Relaxed structures: NbCrN

One point defect at a time was put into NbCrN: Cr vacancy; Cr-on-Nb antisite; H interstitial. The perfect cell has 24 atoms. Its lattice was held, and the atoms relaxed.

A neutral Cr vacancy in NbCrN (P4/nmm), 24-atom cell, relaxed in PBE (VASP):
{"group": "I4mm", "cell": {"a": 6.045, "c": 14.732}, "sites": [["Cr", "2a", 0, 0, 0.9575], ["Cr", "4b", 0, 0.5, 0.4591], ["Cr", "8c", 0.249, 0.249, 0.0409], ["N", "2a", 0, 0, 0.3162], ["N", "2a", 0, 0, 0.8179], ["N", "4b", 0, 0.5, 0.3213], ["N", "8c", 0.2493, 0.2493, 0.6796], ["Nb", "2a", 0, 0, 0.1621], ["Nb", "2a", 0, 0, 0.6614], ["Nb", "4b", 0, 0.5, 0.1616], ["Nb", "8c", 0.247, 0.247, 0.3404]]}

A neutral Cr-on-Nb antisite in NbCrN (P4/nmm), 24-atom cell, spin-polarized, relaxed in PBE (VASP):
{"group": "I4mm", "cell": {"a": 6.045, "c": 14.732}, "sites": [["Cr", "2a", 0, 0, 0.0838], ["Cr", "2a", 0, 0, 0.2927], ["Cr", "2a", 0, 0, 0.792], ["Cr", "4b", 0, 0.5, 0.2922], ["Cr", "8c", 0.2477, 0.2477, 0.2064], ["N", "2a", 0, 0, 0.4308], ["N", "2a", 0, 0, 0.9314], ["N", "4b", 0, 0.5, 0.4303], ["N", "8c", 0.2429, 0.2429, 0.0708], ["Nb", "2a", 0, 0, 0.587], ["Nb", "4b", 0, 0.5, 0.0873], ["Nb", "8c", 0.2484, 0.2484, 0.9134]]}

A neutral H interstitial in NbCrN (P4/nmm), 24-atom cell, relaxed in PBE (VASP):
{"group": "I-4m2", "cell": {"a": 6.045, "c": 14.732}, "sites": [["Cr", "8i", 0, 0.2502, 0.5431], ["Cr", "8i", 0, 0.2615, 0.045], ["H", "2a", 0, 0, 0], ["N", "8i", 0, 0.2501, 0.1814], ["N", "8i", 0, 0.2503, 0.6809], ["Nb", "8i", 0, 0.2494, 0.3365], ["Nb", "8i", 0, 0.2507, 0.8373]]}
